Orthorhombic Rb2GeAs2 from first principles

The starting structure is a calculated one from the Alexandria database (agm002152384).

Structure relaxed by HSE06 in our DFT code. Also run on that structure: G0W0@r2SCAN (VASP). Relaxed separately: r2SCAN (our DFT code).

Computing times, on virtual CPUs of a shared AMD EPYC server
Method | k-points | One run
HSE06 (our DFT code) | 3×3×3 | 67 s on 2 CPUs
r2SCAN (our DFT code) | 5×5×5 | 88 s on 1 CPU
rSCAN (GPAW) | 5×5×5 | not given
SCAN+rVV10 (VASP) | 5×5×5 | not given
DD-r2SCANH (VASP) | 3×3×3 | not given
G0W0@r2SCAN (VASP) | 3×3×3 | not given
evGW0@r2SCAN (VASP) | 2×2×2 | not given
One run is the wall time to compute the 10-atom cell from scratch, at fixed geometry with those k-points, plus any analysis of its bands, orbitals and charges, which differs between methods. One run of DD-r2SCANH (VASP) leaves out the run for its permittivity. Semilocal runs correct the energies, forces and stresses of HSE06 (our DFT code) for a coarse k-mesh, and a single run's time leaves them out.

The G0W0@r2SCAN gap is rough, as its basis and k-mesh aren't fully converged. The HSE06 k-mesh is coarse, which can put its gap about 0.05 eV off.

data_Rb2GeAs2
_symmetry_space_group_name_H-M 'Ibam'
_symmetry_Int_Tables_number 72
_cell_length_a 7.364
_cell_length_b 13.96
_cell_length_c 6.626
_cell_angle_alpha 90
_cell_angle_beta 90
_cell_angle_gamma 90
loop_
_atom_site_label
_atom_site_fract_x
_atom_site_fract_y
_atom_site_fract_z
Ge1 0 0 0.25
As1 0.3361 0.402 0
Rb1 0.333 0.1433 0

Property | HSE06 | G0W0@r2SCAN | r2SCAN
Band gap (eV) | 1.55 | 1.89 | 1.18
Formation energy (eV/atom) | −0.460 | n/a | −0.527
Volume per atom (Å³) | 34.06 | n/a | 33.79
Harmonic-mean electron mass (m_e) | n/a | n/a | 1.017
Harmonic-mean hole mass (m_e) | n/a | n/a | 0.96

In HSE06 the gap is indirect. The self-consistent evGW0@r2SCAN in the program VASP gives a band gap of 1.94 eV. Rev-vdW-DF2 in the program VASP disagrees on the harmonic-mean electron mass, giving 0.155 m_e. Local-orbital AM05 in the program SIESTA disagrees on the harmonic-mean electron mass, giving 0.171 m_e.

At 0 K, HSE06 finds no imaginary vibration at the zone centre.